Computed properties of Mg3Pd5AuZn3 (Imm2)

This crystal was derived from MgPd2Zn (I4/mmm) by replacing 16.7% of the Pd by Au in an ordered pattern.

PBEsol: plane-wave DFT, gave the structure
HSE06: hybrid DFT, relaxed for itself

Computing times, on virtual CPUs of a shared AMD EPYC server
Method | k-points | One run
PBEsol | 8×8×8 | 2.7 min on 1 CPU
r2SCAN | 8×8×8 | 2.3 min on 1 CPU
HSE06 | 8×8×8 | 96 s on 16 CPUs
One run is the wall time to compute the 12-atom cell from scratch, at fixed geometry with those k-points, plus any analysis of its bands, orbitals and charges, which differs between methods.

HSE06 tends to make a metal's bands too wide and its moments too large, so a GGA is often nearer to measurement. The density of states is a broadened average over interpolated bands, and can be 20% or more from the value at the Fermi level itself.

data_Mg3Pd5AuZn3
_symmetry_space_group_name_H-M 'Imm2'
_symmetry_Int_Tables_number 44
_cell_length_a 4.085
_cell_length_b 12.188
_cell_length_c 7.106
_cell_angle_alpha 90
_cell_angle_beta 90
_cell_angle_gamma 90
loop_
_atom_site_label
_atom_site_fract_x
_atom_site_fract_y
_atom_site_fract_z
Mg1 0 0.1687 0.0047
Mg2 0.5 0 0.4911
Zn1 0 0.169 0.4937
Zn2 0.5 0 0.0119
Au1 0 0 0.7498
Pd1 0 0.3311 0.7496
Pd2 0 0.3365 0.2506
Pd3 0 0 0.2499

Property | PBEsol | HSE06
Formation energy (eV/atom) | −0.612 | −0.744
Volume per atom (Å³) | 14.74 | 15.16
Bulk modulus (GPa) | 132 | n/a
Density of states within 0.4 eV of E_F (states/eV per atom) | 0.26 | 0.24
Shear modulus (GPa) | 56 | n/a
Debye temperature from elasticity (K) | 333 | n/a

It has no band gap in PBEsol. It has none in HSE06 either. The machine-learned potential SevenNet-0 has no result, as it relaxes the crystal to another structure.

At 0 K, PBEsol finds no imaginary vibration at the zone centre.